Relaxed structures: SnO2

The crystal structure of SnO2 was changed from Cc to fluorite, rutile or anatase. The composition was held, and the atoms and the lattice relaxed within each structure's symmetry.

SnO2 (Cc), relaxed in HSE06 (our DFT code):
{"group": "Cc", "cell": {"a": 5.767, "b": 10.105, "c": 9.619, "beta": 90.94}, "sites": [["O", "4a", 0.3263, 0.1426, 0.0502], ["O", "4a", 0.3276, 0.2645, 0.6248], ["O", "4a", 0.4145, 0.3204, 0.3146], ["O", "4a", 0.4294, 0.4392, 0.0116], ["Sn", "4a", 0.0021, 0.125, 0.9996], ["Sn", "4a", 0.0057, 0.2119, 0.6263]]}

SnO2 (Cc), relaxed in SCAN (VASP):
{"group": "Cc", "cell": {"a": 5.658, "b": 9.906, "c": 9.362, "beta": 90.69}, "sites": [["O", "4a", 0.3359, 0.1192, 0.0523], ["O", "4a", 0.3378, 0.2758, 0.6355], ["O", "4a", 0.4011, 0.3206, 0.3151], ["O", "4a", 0.4197, 0.4222, 0.9994], ["Sn", "4a", 0.004, 0.1117, 0.9988], ["Sn", "4a", 0.0071, 0.2253, 0.626]]}

SnO2 (Cc), relaxed in MS-PBEl (VASP):
{"group": "Cc", "cell": {"a": 5.818, "b": 10.047, "c": 9.501, "beta": 90.99}, "sites": [["O", "4a", 0.0742, 0.0722, 0.4992], ["O", "4a", 0.0977, 0.184, 0.1845], ["O", "4a", 0.1666, 0.2262, 0.8642], ["O", "4a", 0.1678, 0.3735, 0.4499], ["Sn", "4a", 0.4916, 0.2787, 0.8747], ["Sn", "4a", 0.4965, 0.3822, 0.5003]]}

SnO2 (Cc), relaxed in LDA (CP2K):
{"group": "Cc", "cell": {"a": 5.545, "b": 9.724, "c": 9.125, "beta": 90.22}, "sites": [["O", "4a", 0.3382, 0.1148, 0.0511], ["O", "4a", 0.3384, 0.2826, 0.6421], ["O", "4a", 0.3917, 0.3195, 0.3164], ["O", "4a", 0.4258, 0.4167, 0.9927], ["Sn", "4a", 0.0037, 0.1081, 0.9983], ["Sn", "4a", 0.0077, 0.228, 0.6266]]}

SnO2 (Fm-3m), unstable to distortion according to a learned potential, relaxed in SCAN (VASP):
{"group": "Fm-3m", "cell": {"a": 5.056}, "sites": [["O", "8c", 0.25, 0.25, 0.25], ["Sn", "4a", 0, 0, 0]]}

SnO2 (P42/mnm), relaxed in MS-PBEl (VASP):
{"group": "P4_2/mnm", "cell": {"a": 4.802, "c": 3.221}, "sites": [["O", "4f", 0.1939, 0.8061, 0.5], ["Sn", "2a", 0, 0, 0]]}

SnO2 (I41/amd), relaxed in MS-PBEl (VASP):
{"group": "I4_1/amd", "origin": 2, "cell": {"a": 4.035, "c": 10.295}, "sites": [["O", "8e", 0, 0.25, 0.0781], ["Sn", "4a", 0, 0.25, 0.875]]}
